Computed properties of Cu2MgSiSe4 (P-3m1)

This crystal was derived from Cu2ZnSiO4 (P-3m1; itself made from CuGaO2 by substitution) by replacing Zn by Mg, then replacing O by Se.

We optimised the atoms and lattice with plane-wave PBE in Quantum ESPRESSO, keeping the symmetry. For comparison we relaxed it with the machine-learned potential MACE-MPA-0.

Computing times, on virtual CPUs of a shared Intel Xeon (Granite Rapids) server
Method | k-points | One run
PBE (Quantum ESPRESSO) | 11×11×3 | 3 min on 6 CPUs
r2SCAN (our DFT code) | 11×11×3 | not given
MACE-MPA-0 | n/a | under 1 s on 1 CPU
One run is the wall time to compute the 8-atom cell from scratch, at fixed geometry with those k-points, plus any analysis of its bands, orbitals and charges, which differs between methods.

A machine-learned potential finds that this structure, once disturbed, distorts and gains at least 132 meV per atom. The density of states is a broadened average over interpolated bands, and can be 20% or more from the value at the Fermi level itself.

The crystal is trigonal (P-3m1). Its primitive cell in fractional coordinates:
a, b, c = 3.811, 3.811, 14.75 Å; α, β, γ = 90°, 90°, 120°
Se 0.3333 0.6667 0.4083
Se 0.6667 0.3333 0.8974
Se 0.3333 0.6667 0.1026
Se 0.6667 0.3333 0.5917
Si 0 0 0.5
Cu 0.6667 0.3333 0.7455
Cu 0.3333 0.6667 0.2545
Mg 0 0 0

Property | PBE | MACE-MPA-0
Formation energy (eV/atom) | −0.224 | −0.250
Volume per atom (Å³) | 23.19 | 23.82
Bulk modulus (GPa) | n/a | 45
Density of states at E_F (states/eV per atom) | 0.47 | n/a

It has no band gap in PBE, and the states at the Fermi level are mainly Se p.

At 0 K, MACE-MPA-0 finds no imaginary vibration in a supercell of 32 atoms.